Rh4V3Ge6 (I4/mmm)

The starting structure is that of Zr3Cu4Si6 (I4/mmm), with Zr replaced by V, Cu replaced by Rh, and Si replaced by Ge.

VASP relaxed the atoms and the lattice in PBE, with PBE PAW potentials (V_pv, Ge_d, Rh_pv), a 520 eV cutoff, Gaussian smearing of 0.1 eV and 7×7×7 k-points along the computed cell's own vectors. The spins are collinear and spin–orbit coupling is left out, so no moment has an orbital part. An atom's moment is the part within a sphere round it, so the atoms' moments needn't add up to the cell's. In a test, such moments on V to Ni lay typically 0.2 to 0.4 μB from measured ordered moments. In a test, a search of spin orders like the one below ended with antiparallel spins for three in four known antiferromagnets, and with parallel ones for seven in eight ferromagnets.

Computing times, on virtual CPUs of a shared Intel Xeon server
Method | k-points | Work | Runs | Total CPU time
PBE (VASP) | 7×7×7 | 1 cell of 13 atoms, relaxed | 6 | 25 h
A total includes any relaxation, mostly from another method's geometry, and further runs for band edges, spin states, other properties or references, whose cells and meshes can differ.

A machine-learned potential finds that the relaxed structure, once disturbed, distorts and gains about 47 meV per atom or more. The PBE formation energy is against the pure elements, each relaxed by the same method, and has no fitted corrections. In a test on known compounds, such values lay typically 0.05 eV per atom from measured enthalpies, and over 0.18 in one case of ten. It doesn't show whether the crystal is stable against other compounds.

The crystal is tetragonal, I4/mmm (No. 139), with a = 3.868 Å, c = 27.094 Å. These and the sites are of the conventional cell, and the computed one has 13 atoms.

Element | Site | Position | Spin moment in PBE (μB)
V | 2a | 0, 0, 0 | −0.20
V | 4e | 0, 0, 0.3213 | 0.73
Ge | 4d | 0, 1/2, 1/4 | −0.03
Ge | 4e | 0, 0, 0.4564 | 0.01
Ge | 4e | 0, 0, 0.1541 | −0.03
Rh | 8g | 0, 1/2, 0.0970 | 0.03

Property | Method and value
Net spin moment of the 13-atom cell | PBE gives 1.38 μB
Formation energy | PBE gives −0.143 eV/atom
Volume | PBE gives 15.59 Å³ per atom

In PBE the state given has antiparallel spins that don't cancel, and no gap or one of under 0.1 eV. Its spins started with sizes of 2.5 μB on V. The crystal was first relaxed from a start with parallel spins, and two other patterns of signs were then tried at that geometry. The first state is the one given. The nearest other had antiparallel spins that cancel, and lay 6 meV per atom of V above it. So small a difference leaves the true order open. The relaxation kept the symmetry of the atoms and their starting spins. Any distortions of under 0.02 Å were then averaged out.